Relaxed structures: Ca2MnTaO6

In Ca2MnTaO6, a fraction x of the Mn atoms was replaced by Co. Every composition used one cell of 20 atoms with 2 of these sites, and the atoms and the lattice relaxed.

Ca2MnTaO6 (P21/m), spin-polarized, relaxed in r2SCAN (VASP):
{"group": "P2_1/m", "cell": {"a": 5.459, "b": 7.64, "c": 5.678, "beta": 93.9}, "sites": [["Ca", "2e", 0.0062, 0.75, 0.4321], ["Ca", "2e", 0.4818, 0.75, 0.9534], ["Mn", "2a", 0, 0, 0], ["O", "2e", 0.0892, 0.25, 0.9783], ["O", "2e", 0.4043, 0.25, 0.4719], ["O", "4f", 0.2184, 0.5465, 0.6874], ["O", "4f", 0.2948, 0.5473, 0.203], ["Ta", "2d", 0.5, 0, 0.5]]}

Ca2MnTaO6 (P21/m), spin-polarized, relaxed in PBEsol (VASP):
{"group": "P2_1/m", "cell": {"a": 5.394, "b": 7.693, "c": 5.563, "beta": 90.43}, "sites": [["Ca", "2e", 0.0125, 0.75, 0.4348], ["Ca", "2e", 0.4907, 0.75, 0.9589], ["Mn", "2a", 0, 0, 0], ["O", "2e", 0.0841, 0.25, 0.9758], ["O", "2e", 0.4073, 0.25, 0.471], ["O", "4f", 0.2075, 0.5449, 0.7], ["O", "4f", 0.3, 0.5475, 0.2086], ["Ta", "2d", 0.5, 0, 0.5]]}

Ca4MnCoTa2O12 (P-1), spin-polarized, relaxed in PBEsol (VASP) (doubtful):
{"group": "P-1", "cell": {"a": 5.316, "b": 5.439, "c": 7.764, "alpha": 90.1, "beta": 90.28, "gamma": 90.12}, "sites": [["Ca", "2i", 0.0094, 0.4368, 0.7434], ["Ca", "2i", 0.4924, 0.9652, 0.7437], ["Co", "1b", 0, 0, 0.5], ["Mn", "1a", 0, 0, 0], ["O", "2i", 0.0791, 0.9795, 0.243], ["O", "2i", 0.1994, 0.702, 0.9591], ["O", "2i", 0.206, 0.7119, 0.5361], ["O", "2i", 0.2886, 0.2084, 0.5382], ["O", "2i", 0.299, 0.2018, 0.9576], ["O", "2i", 0.4203, 0.4782, 0.249], ["Ta", "1e", 0.5, 0.5, 0], ["Ta", "1h", 0.5, 0.5, 0.5]]}
